Relaxed structures: GeSiO4

In GeSiO4, every Si atom was replaced by Ti, Sn or Hf. Each began in the structure of GeSiO4, and the atoms and the lattice relaxed within its symmetry.

GeTiO4 (Cmmm), held on the lattice of GeSiO4, relaxed in PBE (VASP):
{"group": "Cmmm", "cell": {"a": 6.126, "b": 6.202, "c": 2.801}, "sites": [["Ge", "2a", 0, 0, 0], ["O", "4h", 0.1937, 0, 0.5], ["O", "4i", 0, 0.2965, 0], ["Ti", "2c", 0, 0.5, 0.5]]}
